Relaxed structures: Sr2AuZn3

One point defect at a time was put into Sr2AuZn3: Zn vacancy (site 1 of 2); Zn vacancy (site 2 of 2); Sr vacancy (next to 4 Au and 8 Zn). The perfect cell has 36 atoms. Its lattice was held, and the atoms relaxed.

A neutral Zn vacancy (site 1 of 2) in Sr2AuZn3 (Fmmm), 36-atom cell, relaxed in r2SCAN:
{"group": "Fmm2", "cell": {"a": 9.034, "b": 25.493, "c": 15.619}, "sites": [["Au", "4a", 0, 0, 0.499], ["Au", "4a", 0, 0, 0.8255], ["Au", "8c", 0, 0.1647, 0.3338], ["Au", "8c", 0, 0.1669, 0.9995], ["Sr", "8b", 0.25, 0.25, 0.4159], ["Sr", "8c", 0, 0.0829, 0.6672], ["Sr", "8c", 0, 0.084, 0.1642], ["Sr", "8c", 0, 0.2474, 0.1673], ["Sr", "16e", 0.2449, 0.0819, 0.9178], ["Zn", "4a", 0, 0, 0.3324], ["Zn", "8c", 0, 0.1658, 0.5014], ["Zn", "8c", 0, 0.1664, 0.8309], ["Zn", "8d", 0.2404, 0, 0.2503], ["Zn", "8d", 0.2449, 0, 0.5871], ["Zn", "16e", 0.2463, 0.1664, 0.5842], ["Zn", "16e", 0.2476, 0.1651, 0.7495]]}

A neutral Zn vacancy (site 1 of 2) in Sr2AuZn3 (Fmmm), 36-atom cell, relaxed in PBEsol:
{"group": "Fmm2", "cell": {"a": 8.995, "b": 24.791, "c": 15.532}, "sites": [["Au", "4a", 0, 0, 0.499], ["Au", "4a", 0, 0, 0.8261], ["Au", "8c", 0, 0.1643, 0.3334], ["Au", "8c", 0, 0.1675, 0.9998], ["Sr", "8b", 0.25, 0.25, 0.4156], ["Sr", "8c", 0, 0.0831, 0.6671], ["Sr", "8c", 0, 0.0839, 0.1639], ["Sr", "8c", 0, 0.2479, 0.1675], ["Sr", "16e", 0.2441, 0.082, 0.918], ["Zn", "4a", 0, 0, 0.3324], ["Zn", "8c", 0, 0.1656, 0.501], ["Zn", "8c", 0, 0.1664, 0.8312], ["Zn", "8d", 0.2412, 0, 0.2505], ["Zn", "8d", 0.2451, 0, 0.5869], ["Zn", "16e", 0.2468, 0.1667, 0.5841], ["Zn", "16e", 0.2481, 0.165, 0.7495]]}

A neutral Zn vacancy (site 2 of 2) in Sr2AuZn3 (Fmmm), 36-atom cell, relaxed in r2SCAN:
35
Lattice="0 4.5168 -7.8094 0 4.5168 7.8094 12.7466 4.5168 0" pbc="T T T"
Zn 8.478 6.808 -6.525
Zn 4.249 6.742 -6.425
Au 0.031 4.511 -5.201
Sr 2.081 6.763 -3.898
Sr 6.417 6.763 -3.898
Sr 10.63 6.78 -3.92
Au 4.249 4.638 -2.681
Zn 8.51 4.518 -2.566
Zn 4.249 8.957 -2.616
Au 8.49 9.038 -2.61
Zn 12.734 9.034 -2.566
Zn 0.015 6.748 -1.279
Zn 8.483 6.748 -1.279
Zn 12.711 6.808 -1.284
Zn 4.249 6.819 -1.229
Sr 2.217 4.473 -0.041
Sr 6.28 4.473 -0.041
Sr 10.684 4.517 0.02
Sr 10.56 9.034 0.02
Sr 2.11 9.063 -0.02
Sr 6.388 9.063 -0.02
Zn 0.02 2.291 1.285
Zn 0.065 6.744 1.286
Zn 8.433 6.744 1.286
Zn 4.249 6.785 1.296
Zn 4.249 8.984 2.527
Zn 0.046 4.526 2.564
Au 4.249 4.524 2.604
Zn 8.452 4.526 2.564
Au 8.466 9.028 2.608
Sr 10.614 6.78 3.89
Sr 2.159 6.785 3.951
Sr 6.339 6.785 3.951
Au 0.008 4.521 5.199
Zn 8.533 6.808 6.525

A neutral Zn vacancy (site 2 of 2) in Sr2AuZn3 (Fmmm), 36-atom cell, relaxed in PBEsol:
35
Lattice="0 4.4977 -7.7662 0 4.4977 7.7662 12.3957 4.4977 0" pbc="T T T"
Zn 8.241 6.774 -6.484
Zn 4.132 6.716 -6.401
Au 0.039 4.492 -5.177
Sr 2.031 6.733 -3.874
Sr 6.233 6.733 -3.874
Sr 10.338 6.753 -3.906
Au 4.132 4.601 -2.653
Zn 8.29 4.501 -2.558
Zn 4.132 8.924 -2.604
Au 8.264 8.999 -2.59
Zn 12.37 8.999 -2.558
Zn 0.011 6.725 -1.274
Zn 8.253 6.725 -1.274
Zn 12.337 6.774 -1.279
Zn 8.322 11.271 -1.279
Zn 4.132 6.783 -1.227
Sr 2.142 4.45 -0.047
Sr 6.122 4.45 -0.047
Sr 10.377 4.498 0.031
Sr 2.053 9.028 -0.026
Sr 6.211 9.028 -0.026
Sr 10.282 8.996 0.031
Zn 0.022 2.276 1.282
Zn 0.077 6.72 1.281
Zn 8.186 6.72 1.281
Zn 4.132 6.757 1.288
Zn 4.132 8.948 2.519
Zn 0.058 4.507 2.557
Au 4.132 4.509 2.579
Zn 8.206 4.507 2.557
Au 8.225 8.989 2.589
Sr 2.096 6.759 3.939
Sr 6.167 6.759 3.939
Sr 10.321 6.753 3.86
Au 0 4.502 5.176

A neutral Sr vacancy (next to 4 Au and 8 Zn) in Sr2AuZn3 (Fmmm), 36-atom cell, relaxed in r2SCAN:
{"group": "F222", "cell": {"a": 9.034, "b": 15.619, "c": 25.493}, "sites": [["Au", "8f", 0, 0.1669, 0.5], ["Au", "16k", 0.0033, 0.1658, 0.8349], ["Sr", "4d", 0.25, 0.25, 0.75], ["Sr", "8g", 0, 0, 0.086], ["Sr", "8g", 0, 0, 0.248], ["Sr", "8g", 0, 0, 0.4172], ["Sr", "8h", 0.25, 0.25, 0.0837], ["Sr", "8h", 0.25, 0.25, 0.5841], ["Zn", "8f", 0, 0.1646, 0], ["Zn", "16k", 0.0041, 0.1672, 0.3321], ["Zn", "16k", 0.2446, 0.0819, 0.6694], ["Zn", "16k", 0.2469, 0.0823, 0.9999], ["Zn", "16k", 0.2487, 0.0854, 0.3324]]}

A neutral Sr vacancy (next to 4 Au and 8 Zn) in Sr2AuZn3 (Fmmm), 36-atom cell, relaxed in PBEsol:
{"group": "F222", "cell": {"a": 8.995, "b": 15.532, "c": 24.791}, "sites": [["Au", "8f", 0, 0.1665, 0.5], ["Au", "16k", 0.004, 0.1654, 0.8344], ["Sr", "4d", 0.25, 0.25, 0.75], ["Sr", "8g", 0, 0, 0.0857], ["Sr", "8g", 0, 0, 0.2483], ["Sr", "8g", 0, 0, 0.4167], ["Sr", "8h", 0.25, 0.25, 0.0842], ["Sr", "8h", 0.25, 0.25, 0.5841], ["Zn", "8f", 0, 0.165, 0], ["Zn", "16k", 0.0047, 0.1678, 0.331], ["Zn", "16k", 0.2443, 0.0818, 0.6695], ["Zn", "16k", 0.2474, 0.0825, 0], ["Zn", "16k", 0.2493, 0.0862, 0.3312]]}
